Relaxed structures: Nb6MnAl

In Nb6MnAl, one Mn atom in 4 was replaced by Cr or Co. All runs used one cell of 32 atoms, in which the atoms and the lattice relaxed.

Nb6MnAl (Pm-3), relaxed in SOGGA (VASP):
{"group": "Pm-3", "cell": {"a": 5.068}, "sites": [["Al", "1b", 0.5, 0.5, 0.5], ["Mn", "1a", 0, 0, 0], ["Nb", "6f", 0, 0.5, 0.2427]]}

Nb6MnAl (Pm-3), relaxed in r2SCAN+rVV10 (our DFT code):
{"group": "Pm-3", "cell": {"a": 5.108}, "sites": [["Al", "1b", 0.5, 0.5, 0.5], ["Mn", "1a", 0, 0, 0], ["Nb", "6f", 0, 0.5, 0.2425]]}

Cr substituting for Mn in Nb6MnAl (Pm-3), 1 in 4, relaxed in r2SCAN (our DFT code):
{"group": "Im-3", "cell": {"a": 10.248}, "sites": [["Al", "8c", 0.25, 0.25, 0.25], ["Cr", "2a", 0, 0, 0], ["Mn", "6b", 0, 0, 0.5], ["Nb", "24g", 0, 0.2505, 0.3789], ["Nb", "24g", 0, 0.2511, 0.1212]]}

Cr substituting for Mn in Nb6MnAl (Pm-3), 1 in 4, relaxed in PBEsol (our DFT code):
{"group": "Im-3", "cell": {"a": 10.17}, "sites": [["Al", "8c", 0.25, 0.25, 0.25], ["Cr", "2a", 0, 0, 0], ["Mn", "6b", 0, 0, 0.5], ["Nb", "24g", 0, 0.2505, 0.3787], ["Nb", "24g", 0, 0.251, 0.1214]]}

Cr substituting for Mn in Nb6MnAl (Pm-3), 1 in 4, relaxed in SOGGA (VASP):
{"group": "Im-3", "cell": {"a": 10.144}, "sites": [["Al", "8c", 0.25, 0.25, 0.25], ["Cr", "2a", 0, 0, 0], ["Mn", "6b", 0, 0, 0.5], ["Nb", "24g", 0, 0.2504, 0.3787], ["Nb", "24g", 0, 0.251, 0.1215]]}

Cr substituting for Mn in Nb6MnAl (Pm-3), 1 in 4, relaxed in r2SCAN+rVV10 (our DFT code):
{"group": "Im-3", "cell": {"a": 10.224}, "sites": [["Al", "8c", 0.25, 0.25, 0.25], ["Cr", "2a", 0, 0, 0], ["Mn", "6b", 0, 0, 0.5], ["Nb", "24g", 0, 0.2505, 0.3788], ["Nb", "24g", 0, 0.2511, 0.1213]]}

Cr substituting for Mn in Nb6MnAl (Pm-3), 1 in 4, relaxed in HSE06 (our DFT code):
{"group": "Im-3", "cell": {"a": 10.203}, "sites": [["Al", "8c", 0.25, 0.25, 0.25], ["Cr", "2a", 0, 0, 0], ["Mn", "6b", 0, 0, 0.5], ["Nb", "24g", 0, 0.2507, 0.3789], ["Nb", "24g", 0, 0.2513, 0.1209]]}

Co substituting for Mn in Nb6MnAl (Pm-3), 1 in 4, relaxed in r2SCAN (our DFT code):
{"group": "Im-3", "cell": {"a": 10.239}, "sites": [["Al", "8c", 0.25, 0.25, 0.25], ["Co", "2a", 0, 0, 0], ["Mn", "6b", 0, 0, 0.5], ["Nb", "24g", 0, 0.2495, 0.3784], ["Nb", "24g", 0, 0.2507, 0.1214]]}

Co substituting for Mn in Nb6MnAl (Pm-3), 1 in 4, relaxed in PBEsol (our DFT code):
{"group": "Im-3", "cell": {"a": 10.162}, "sites": [["Al", "8c", 0.25, 0.25, 0.25], ["Co", "2a", 0, 0, 0], ["Mn", "6b", 0, 0, 0.5], ["Nb", "24g", 0, 0.2495, 0.3785], ["Nb", "24g", 0, 0.2505, 0.1215]]}

Co substituting for Mn in Nb6MnAl (Pm-3), 1 in 4, relaxed in SOGGA (VASP):
{"group": "Im-3", "cell": {"a": 10.135}, "sites": [["Al", "8c", 0.25, 0.25, 0.25], ["Co", "2a", 0, 0, 0], ["Mn", "6b", 0, 0, 0.5], ["Nb", "24g", 0, 0.2496, 0.3784], ["Nb", "24g", 0, 0.2505, 0.1215]]}

Co substituting for Mn in Nb6MnAl (Pm-3), 1 in 4, relaxed in r2SCAN+rVV10 (our DFT code):
{"group": "Im-3", "cell": {"a": 10.214}, "sites": [["Al", "8c", 0.25, 0.25, 0.25], ["Co", "2a", 0, 0, 0], ["Mn", "6b", 0, 0, 0.5], ["Nb", "24g", 0, 0.2495, 0.3784], ["Nb", "24g", 0, 0.2506, 0.1214]]}

Co substituting for Mn in Nb6MnAl (Pm-3), 1 in 4, relaxed in HSE06 (our DFT code):
{"group": "Im-3", "cell": {"a": 10.192}, "sites": [["Al", "8c", 0.25, 0.25, 0.25], ["Co", "2a", 0, 0, 0], ["Mn", "6b", 0, 0, 0.5], ["Nb", "24g", 0, 0.2495, 0.3783], ["Nb", "24g", 0, 0.2512, 0.1213]]}
